Monoclinic Gd2La2ON3 from first principles

Gd2La2ON3 was derived from GdLaO2 (R-3m) by replacing 75% of the O by N in an ordered pattern.

The DFT code relaxed the cell in PBEsol, with the DFT code's soft PAW datasets, plane waves to 420 eV, Gaussian smearing of 0.1 eV. A copy was also relaxed with the hybrid HSE06 and the machine-learned potential SevenNet-l3i5.

Computing times, on virtual CPUs of a shared AMD EPYC server
Method | k-points | One run
PBEsol | 10×6×6 | 3.7 min on 1 CPU
r2SCAN | 10×6×6 | 1.7 min on 2 CPUs
HSE06 | 8×5×5 | 2.1 min on 8 CPUs
SevenNet-l3i5 | n/a | under 1 s on 1 CPU
One run is the wall time to compute the 8-atom cell from scratch, at fixed geometry with those k-points, plus any analysis of its bands, orbitals and charges, which differs between methods.

PBEsol: Without U the 4f levels lie too near the Fermi level. HSE06: An open 4f shell can settle in one of several states, which need not be the lowest. HSE06 tends to make a metal's bands too wide and its moments too large, so a GGA is often nearer to measurement. Bulk Gd2La2ON3 was computed with parallel spins. At its relaxed geometry under PBEsol, the lower of two antiparallel starts ends within 15 meV per magnetic atom, so the true order is left open.

data_Gd2La2ON3
_symmetry_space_group_name_H-M 'Pm'
_symmetry_Int_Tables_number 6
_cell_length_a 6.164
_cell_length_b 3.559
_cell_length_c 6.221
_cell_angle_alpha 90
_cell_angle_beta 109.2
_cell_angle_gamma 90
loop_
_atom_site_label
_atom_site_fract_x
_atom_site_fract_y
_atom_site_fract_z
N1 0.7561 0 0.2689
N2 0.255 0.5 0.2643
N3 0.2461 0 0.7365
O1 0.7427 0.5 0.7299
La1 0.0026 0 0.0042
La2 0.5006 0.5 0.0017
Gd1 0.0023 0.5 0.4995
Gd2 0.4946 0 0.495

Property | PBEsol | HSE06 | SevenNet-l3i5
Formation energy (eV/atom) | −1.950 | −1.878 | −1.874
Spin moment per atom (μB) | 1.75 | 1.77 | n/a
Volume per atom (Å³) | 16.11 | 16.50 | 16.70
Bulk modulus (GPa) | 146 | n/a | 136

It has no band gap in PBEsol, and the states at the Fermi level are mainly La d and Gd d. It has none in HSE06 either.

At 0 K, PBEsol finds no imaginary vibration at the zone centre.